Orthorhombic YTi3 from first principles

YTi3 was derived from ScTi3 (Cmcm) by replacing Sc by Y.

Structure relaxed by r2SCAN in our DFT code. Relaxed separately: PBEsol (our DFT code).

Computing times, on virtual CPUs of a shared AMD EPYC server
Method | k-points | One run
r2SCAN (our DFT code) | 7×7×8 | 83 s on 1 CPU
PBEsol (our DFT code) | 7×7×8 | 49 s on 1 CPU
mBEEF (VASP) | 7×7×8 | not given
r2SCAN+SOC (our DFT code) | 7×7×8 | 89 s on 2 CPUs
HSE06 (our DFT code) | 6×6×7 | 47 s on 6 CPUs
HSE12s (our DFT code) | 6×6×7 | 50 s on 6 CPUs
PBEsol+DMFT (w2dynamics) | 8×6×6 | not given
One run is the wall time to compute the 8-atom cell from scratch, at fixed geometry with those k-points, plus any analysis of its bands, orbitals and charges, which differs between methods. DMFT's k-points and times are for primitive cells, which can have fewer atoms, and one run covers its bands and all the iterations of its loop.

The resistivity is only the part that phonons cause in a perfect, ordered crystal, by the Boltzmann equation with harmonic phonons and no thermal expansion. In tests, half of 74 compounds measured 1.1 to 2 times r2SCAN's value, or 1.2 to 2.1 times PBEsol's, in part from their defects. A quarter measured more, carbides often several times as much, and a few about a third less than was computed. With a mean free path under about 3 nm a real metal's resistivity begins to saturate. That is left out, and may be why PBEsol puts titanium's and vanadium's about 25% high. Vanadium's is 60% high in r2SCAN, which makes its coupling too strong. The mean over directions is the inverse of the mean conductivity, and is near a polycrystal's value.

The crystal is orthorhombic (Cmcm). Its primitive cell in extended XYZ format, in Å:
8
Lattice="3.1476 -5.3813 0 3.1476 5.3813 0 0 0 4.8277" pbc="T T T"
Y 3.148 -4.407 3.621
Y 3.148 4.407 1.207
Ti 3.148 0.912 3.621
Ti 3.148 -0.912 1.207
Ti 4.613 -1.814 3.621
Ti 1.682 1.814 1.207
Ti 4.613 1.814 1.207
Ti 1.682 -1.814 3.621

At 0 K, r2SCAN finds no imaginary vibration in a supercell of 96 atoms. In r2SCAN it is unstable against its elements.

Formation energy (eV/atom): r2SCAN gives 0.231, PBEsol gives 0.210
Volume per atom (Å³): r2SCAN gives 20.44, PBEsol gives 19.63
Resistivity from phonons at 300 K (mean over directions), in μΩ cm: r2SCAN gives 90.7, PBEsol gives 74.4
Bulk modulus (GPa): PBEsol gives 86

It has no band gap in r2SCAN, and the states at the Fermi level are mainly Ti d. It has none in HSE06 or HSE12s either. Dynamical mean-field theory (PBEsol+DMFT in w2dynamics; U = 3.7 eV and J = 0.57 eV on Ti d) describes the paramagnet at 600 K. Such results depend on U and J. The paramagnet is a Fermi liquid. It has a mass enhancement of 1.2 and no large unscreened d moment.